Crystal record: MnCu5As (P4/mmm)

This crystal was derived from MnNi5P (P4/mmm) by replacing Ni by Cu, then replacing P by As.

Structure relaxed by PBEsol in the program VASP. Also run on that structure: MGGAC (VASP).

Computing times, on virtual CPUs of a shared AMD EPYC server
Method | k-points | One run
PBEsol (VASP) | 10×10×6 | not given
MGGAC (VASP) | 10×10×6 | not given
PBEsol+DMFT (w2dynamics) | 12×12×6 | 12 min on 8 CPUs
One run is the wall time to compute the 7-atom cell from scratch, at fixed geometry with those k-points, plus any analysis of its bands, orbitals and charges, which differs between methods. DMFT's k-points and times are for primitive cells, which can have fewer atoms, and one run covers its bands and all the iterations of its loop.

In a related crystal, the magnetocrystalline anisotropy (positive for an easy axis) still moved with levels on about a quarter more k-points along each axis than its usual fine mesh. The formation energy's elemental references include antiferromagnetic fcc Mn. The anisotropy is the energy with the spins across an axis, as a mean over such directions, less that with them along it. Here that axis is the crystal's main axis of symmetry. It is the spin-orbit part alone, with no dipolar or shape energy, for a perfectly ordered crystal at 0 K, from the magnetic force theorem on a finer k-mesh than the one listed (in the first method, 18×18×9). In tests on 17 metals, PBEsol gave the measured sign for 16, but came within a factor of two for only 10. MGGAC is a meta-GGA whose exchange comes from a model hole and depends on the kinetic energy density alone. The spins were started parallel, and another order may lie lower.

data_MnCu5As
_symmetry_space_group_name_H-M 'P4/mmm'
_symmetry_Int_Tables_number 123
_cell_length_a 3.631
_cell_length_b 3.631
_cell_length_c 7.043
_cell_angle_alpha 90
_cell_angle_beta 90
_cell_angle_gamma 90
loop_
_atom_site_label
_atom_site_fract_x
_atom_site_fract_y
_atom_site_fract_z
As1 0.5 0.5 0.5
Mn1 0 0 0
Cu1 0.5 0.5 0
Cu2 0 0.5 0.259

Property | PBEsol | MGGAC
Formation energy (eV/atom) | 0.161 | n/a
Spin moment per atom (μB) | 0.57 | 0.62
Volume per atom (Å³) | 13.26 | n/a
Magnetocrystalline anisotropy (positive for an easy axis), in meV/atom | −0.012 | n/a

It has no band gap in PBEsol, and the states at the Fermi level are mainly Cu d and Mn d. Dynamical mean-field theory (PBEsol+DMFT in w2dynamics; U = 6 eV and J = 0.76 eV on Mn d; a static U of 2 eV on As p) describes the paramagnet at 600 K. Such results depend on U and J, and some true Mott insulators stay metals. The paramagnet is a metal whose carriers scatter strongly off the large moments of Mn, so no mass enhancement is given. It has unscreened d moments of up to 3.6 μB.

In PBEsol it is unstable against its elements.